Computed properties of MgMnCo4Au2N2 (I4/mmm)

This crystal was derived from MgNi2AuN (P4/mmm) by replacing 50% of the Mg by Mn in an ordered pattern, then replacing Ni by Co.

The DFT code relaxed the cell in r2SCAN, with the DFT code's soft PAW datasets, plane waves to 500 eV, Gaussian smearing of 0.1 eV. A copy was also relaxed with the hybrid HSE06 and PBEsol.

Computing times, on virtual CPUs of a shared AMD EPYC server
Method | k-points | One run
r2SCAN | 8×8×8 | 1.9 min on 1 CPU
PBEsol | 8×8×8 | 83 s on 1 CPU
r2SCAN (second run) | 8×8×8 | 93 s on 1 CPU
HISS | 8×8×8 | 57 s on 16 CPUs
HSE06 | 8×8×8 | 56 s on 16 CPUs
PBEsol+DMFT (w2dynamics) | 10×10×10 | not given
One run is the wall time to compute the 10-atom cell from scratch, at fixed geometry with those k-points, plus any analysis of its bands, orbitals and charges, which differs between methods. DMFT's k-points and times are for primitive cells, which can have fewer atoms, and one run covers its bands and all the iterations of its loop.

r2SCAN tends to overstate a metal's moments. The formation energy's elemental references include antiferromagnetic fcc Mn. HSE06 tends to make a metal's bands too wide and its moments too large, so a GGA is often nearer to measurement. The density of states is a broadened average over interpolated bands, and can be 20% or more from the value at the Fermi level itself. The spins were started parallel, and another order may lie lower.

The crystal is tetragonal (I4/mmm). Its primitive cell in POSCAR format:
MgMnCo4Au2N2
1.0
0 0 -5.375
0 -5.375 0
-4.1007 2.6875 2.6875
N Mn Mg Co Au
2 1 1 4 2
Direct
0.2367 0.2367 0.4733
0.7633 0.7633 0.5267
0 0 0
0.5 0.5 0
0.5 0 0.5
0 0.5 0.5
0 0 0.5
0.5 0.5 0.5
0 0.5 0
0.5 0 0

Formation energy (eV/atom): r2SCAN gives −0.219, HSE06 gives −0.258, PBEsol gives −0.205
Spin moment per atom (μB): r2SCAN gives 0.95, HSE06 gives 1.09, PBEsol gives 0.71
Volume per atom (Å³): r2SCAN gives 11.85, HSE06 gives 12.40, PBEsol gives 11.35
Bulk modulus (GPa): PBEsol gives 199
Density of states at E_F (states/eV per atom): r2SCAN gives 0.47, HSE06 gives 0.26, PBEsol gives 0.83
Shear modulus (GPa): PBEsol gives 87

It has no band gap in r2SCAN, and the states at the Fermi level are mainly Co d. It has none in HISS or HSE06 either. Dynamical mean-field theory (PBEsol+DMFT in w2dynamics; U = 8.1 eV and J = 0.88 eV on Co d; U = 6.8 eV and J = 0.76 eV on Mn d; a static U of 6 eV on N p) describes the paramagnet at 600 K. Such results depend on U and J, and some true Mott insulators stay metals. The paramagnet is a metal whose carriers scatter off the localised d electrons of Mn, so no mass enhancement is given. It has unscreened d moments of up to 3.4 μB.

At 0 K, r2SCAN finds no imaginary vibration at the zone centre.